Relaxed structures: In2Ga2AlAs5

Films of In2Ga2AlAs5 with (11-20) faces were cut to different thicknesses. Each has the bulk's composition, and bare surfaces. Indices refer to the conventional cell of the ordered crystal (R3m). The in-plane lattice was held at the bulk's, and all atoms relaxed.

In2Ga2AlAs5 (R3m), relaxed in PBEsol (VASP):
{"group": "R3m", "cell": {"a": 4.127, "c": 50.701}, "sites": [["Al", "3a", 0, 0, 0.75], ["As", "3a", 0, 0, 0.0044], ["As", "3a", 0, 0, 0.1953], ["As", "3a", 0, 0, 0.4016], ["As", "3a", 0, 0, 0.5996], ["As", "3a", 0, 0, 0.7985], ["Ga", "3a", 0, 0, 0.1471], ["Ga", "3a", 0, 0, 0.353], ["In", "3a", 0, 0, 0.548], ["In", "3a", 0, 0, 0.9525]]}

The (11-20) surface of In2Ga2AlAs5 (R3m), 4.1 Å film, relaxed in PBEsol (VASP):
20
Lattice="17.0673 0.0001 0 -0.998 7.0783 0 0 0 15.0638" pbc="T T F"
As 6.845 2.101 6.112
As 2.724 6.151 6.088
As 13.651 0.523 6.348
As 16.574 3.242 6.33
As 9.694 4.865 6.358
Ga 8.938 2.698 7.198
In 4.988 6.942 7.169
Ga 15.8 1.14 7.298
In 1.839 3.991 7.281
Al 11.845 5.508 7.313
In 2.338 0.452 7.783
Al 12.344 1.969 7.751
Ga 15.301 4.679 7.766
In 5.487 3.403 7.894
Ga 8.439 6.237 7.866
As 10.193 1.326 8.706
As 13.152 4.062 8.716
As 16.075 6.781 8.734
As 3.223 2.612 8.975
As 6.346 5.64 8.952

The (11-20) surface of In2Ga2AlAs5 (R3m), 6.2 Å film, relaxed in PBEsol (VASP):
30
Lattice="17.0673 0.0001 0 -0.998 7.0783 0 0 0 17.1277" pbc="T T F"
As 6.747 2.25 6.133
As 2.486 6.422 6.118
As 16.33 3.455 6.341
As 9.57 4.993 6.341
As 13.474 0.692 6.355
In 4.985 6.903 6.749
In 1.794 4.001 6.799
Ga 8.997 2.687 6.922
Ga 15.772 1.167 6.986
Al 11.864 5.488 6.991
In 2.661 0.092 8.564
As 10.216 1.295 8.564
Al 12.692 1.579 8.564
As 3.231 2.67 8.564
In 5.885 2.998 8.564
As 13.122 4.063 8.564
Ga 15.602 4.358 8.564
As 6.358 5.587 8.564
Ga 8.826 5.885 8.564
As 16.063 6.84 8.564
Ga 15.772 1.167 10.142
Al 11.864 5.488 10.137
Ga 8.997 2.687 10.206
In 1.794 4.001 10.329
In 4.985 6.903 10.378
As 13.474 0.692 10.772
As 16.33 3.455 10.786
As 9.57 4.993 10.787
As 6.747 2.25 10.995
As 2.486 6.422 11.01

The (11-20) surface of In2Ga2AlAs5 (R3m), 8.3 Å film, relaxed in PBEsol (VASP):
40
Lattice="17.0673 0.0001 0 -0.998 7.0783 0 0 0 19.1915" pbc="T T F"
As 6.779 2.241 6.038
As 2.499 6.403 6.009
As 13.48 0.677 6.375
As 16.296 3.456 6.369
As 9.584 4.989 6.381
In 4.942 6.966 6.816
In 1.727 4.073 6.906
Ga 8.952 2.714 7.026
Ga 15.729 1.202 7.128
Al 11.828 5.531 7.163
In 2.585 0.194 8.338
In 5.762 3.104 8.328
Al 12.623 1.651 8.472
Ga 15.548 4.438 8.506
Ga 8.725 5.965 8.481
As 10.165 1.345 8.635
As 3.157 2.733 8.61
As 6.288 5.649 8.615
As 16.034 6.89 8.636
As 13.092 4.101 8.671
As 13.591 0.562 10.52
As 6.787 2.11 10.577
As 16.533 3.351 10.556
As 9.666 4.884 10.556
As 2.658 6.273 10.581
Ga 16.047 0.899 10.685
Ga 9.224 2.426 10.71
Al 12.124 5.19 10.72
In 2.086 3.733 10.854
In 5.263 6.643 10.863
Al 12.327 1.992 12.029
Ga 15.23 4.741 12.063
Ga 8.453 6.254 12.165
In 2.226 0.534 12.286
In 5.441 3.427 12.376
As 10.083 1.45 12.81
As 12.981 4.216 12.816
As 15.797 6.995 12.823
As 2.998 2.864 13.183
As 6.28 5.78 13.154
